Relaxed structures: TiTaSi

The outermost plane of Ti on both faces of a (100) film of TiTaSi was replaced by Zr, Nb or Hf. The film has 18 atoms in its cell. They relaxed, at the in-plane lattice that an earlier step gave it.

A (100) film of TiTaSi, about 11 Å thick (on the ordered crystal's own axes), relaxed in PBEsol:
18
Lattice="3.5682 0 0 0 7.1889 0 0 0 21.9205" pbc="T T F"
Ti 1.784 6.949 6.278
Si 0 1.867 6.416
Ta 0 4.444 6.75
Ti 0 7.165 8.172
Ta 1.784 2.659 8.259
Si 1.784 5.314 8.31
Si 0 1.878 10.041
Ti 1.784 0.003 10.065
Ta 0 4.53 10.101
Ta 1.784 2.659 11.819
Si 1.784 5.311 11.879
Ti 0 7.186 11.855
Si 0 1.875 13.61
Ti 1.784 0.024 13.749
Ta 0 4.53 13.661
Ta 1.784 2.745 15.17
Si 1.784 5.322 15.504
Ti 0 0.24 15.642

A (100) film of TiTaSi, about 11 Å thick (on the ordered crystal's own axes), relaxed in r2SCAN:
18
Lattice="3.5682 0 0 0 7.1889 0 0 0 21.9205" pbc="T T F"
Ti 1.784 6.935 6.205
Si 0 1.877 6.36
Ta 0 4.446 6.695
Ti 0 7.171 8.128
Ta 1.784 2.653 8.225
Si 1.784 5.311 8.276
Si 0 1.879 10.031
Ta 0 4.534 10.09
Ti 1.784 7.184 10.053
Ta 1.784 2.655 11.83
Ti 0 0.005 11.868
Si 1.784 5.31 11.89
Si 0 1.878 13.644
Ta 0 4.536 13.696
Ti 1.784 0.018 13.793
Ta 1.784 2.743 15.226
Si 1.784 5.312 15.56
Ti 0 0.254 15.715

A (100) film of TiTaSi, about 11 Å thick (on the ordered crystal's own axes), with Zr for the outermost Ti, relaxed in PBEsol:
18
Lattice="3.5682 0 0 0 7.1889 0 0 0 22.3642" pbc="T T F"
Zr 1.784 6.883 6.272
Si 0 1.87 6.625
Ta 0 4.427 6.959
Ti 0 7.171 8.402
Ta 1.784 2.655 8.479
Si 1.784 5.321 8.524
Ti 1.784 0.003 10.294
Si 0 1.88 10.262
Ta 0 4.535 10.319
Ta 1.784 2.654 12.046
Si 1.784 5.309 12.102
Ti 0 7.186 12.07
Si 0 1.868 13.84
Ta 0 4.534 13.885
Ti 1.784 0.018 13.963
Ta 1.784 2.762 15.406
Si 1.784 5.319 15.74
Zr 0 0.306 16.092

A (100) film of TiTaSi, about 11 Å thick (on the ordered crystal's own axes), with Zr for the outermost Ti, relaxed in r2SCAN:
18
Lattice="3.5682 0 0 0 7.1889 0 0 0 22.3642" pbc="T T F"
Zr 1.784 6.876 6.193
Si 0 1.879 6.572
Ta 0 4.428 6.903
Ta 1.784 2.649 8.446
Ti 0 7.178 8.363
Si 1.784 5.32 8.487
Si 0 1.882 10.255
Ta 0 4.54 10.305
Ti 1.784 7.185 10.282
Ti 0 0.004 12.082
Ta 1.784 2.649 12.06
Si 1.784 5.307 12.109
Si 0 1.869 13.877
Ta 0 4.54 13.918
Ti 1.784 0.01 14.001
Ta 1.784 2.761 15.461
Si 1.784 5.31 15.792
Zr 0 0.312 16.171

A (100) film of TiTaSi, about 11 Å thick (on the ordered crystal's own axes), with Nb for the outermost Ti, relaxed in PBEsol:
18
Lattice="3.5682 0 0 0 7.1889 0 0 0 22.3642" pbc="T T F"
Nb 1.784 6.939 6.507
Si 0 1.839 6.601
Ta 0 4.468 6.956
Ti 0 7.149 8.411
Ta 1.784 2.633 8.461
Si 1.784 5.28 8.551
Si 0 1.878 10.254
Ta 0 4.533 10.332
Ti 1.784 7.188 10.291
Ta 1.784 2.656 12.032
Ti 0 0.001 12.074
Si 1.784 5.311 12.11
Si 0 1.909 13.813
Ta 0 4.556 13.903
Ti 1.784 0.04 13.953
Ta 1.784 2.721 15.408
Si 1.784 5.35 15.763
Nb 0 0.25 15.857

A (100) film of TiTaSi, about 11 Å thick (on the ordered crystal's own axes), with Nb for the outermost Ti, relaxed in r2SCAN:
18
Lattice="3.5682 0 0 0 7.1889 0 0 0 22.3642" pbc="T T F"
Nb 1.784 6.927 6.427
Si 0 1.855 6.552
Ta 0 4.469 6.902
Ta 1.784 2.628 8.433
Ti 0 7.157 8.362
Si 1.784 5.282 8.517
Si 0 1.877 10.245
Ta 0 4.537 10.319
Ti 1.784 7.182 10.28
Ta 1.784 2.652 12.045
Ti 0 0.007 12.084
Si 1.784 5.311 12.119
Si 0 1.907 13.847
Ta 0 4.561 13.931
Ti 1.784 0.032 14.002
Ta 1.784 2.72 15.463
Si 1.784 5.334 15.812
Nb 0 0.262 15.937

A (100) film of TiTaSi, about 11 Å thick (on the ordered crystal's own axes), with Hf for the outermost Ti, relaxed in PBEsol:
18
Lattice="3.5682 0 0 0 7.1889 0 0 0 22.3642" pbc="T T F"
Hf 1.784 6.876 6.3
Si 0 1.87 6.62
Ta 0 4.441 6.948
Ti 0 7.174 8.41
Ta 1.784 2.655 8.477
Si 1.784 5.321 8.525
Ti 1.784 0.006 10.299
Si 0 1.883 10.262
Ta 0 4.534 10.319
Ta 1.784 2.655 12.046
Si 1.784 5.306 12.102
Ti 0 7.183 12.066
Si 0 1.868 13.839
Ta 0 4.534 13.888
Ti 1.784 0.015 13.954
Ta 1.784 2.748 15.416
Si 1.784 5.319 15.744
Hf 0 0.313 16.064

A (100) film of TiTaSi, about 11 Å thick (on the ordered crystal's own axes), with Hf for the outermost Ti, relaxed in r2SCAN:
18
Lattice="3.5682 0 0 0 7.1889 0 0 0 22.3642" pbc="T T F"
Hf 1.784 6.875 6.236
Si 0 1.877 6.568
Ta 0 4.442 6.893
Ta 1.784 2.649 8.442
Ti 0 7.181 8.377
Si 1.784 5.319 8.488
Si 0 1.886 10.254
Ta 0 4.538 10.306
Ti 1.784 7.188 10.287
Ti 0 0.001 12.077
Ta 1.784 2.65 12.058
Si 1.784 5.303 12.11
Si 0 1.87 13.876
Ta 0 4.54 13.923
Ti 1.784 0.008 13.987
Ta 1.784 2.747 15.471
Si 1.784 5.312 15.796
Hf 0 0.314 16.128
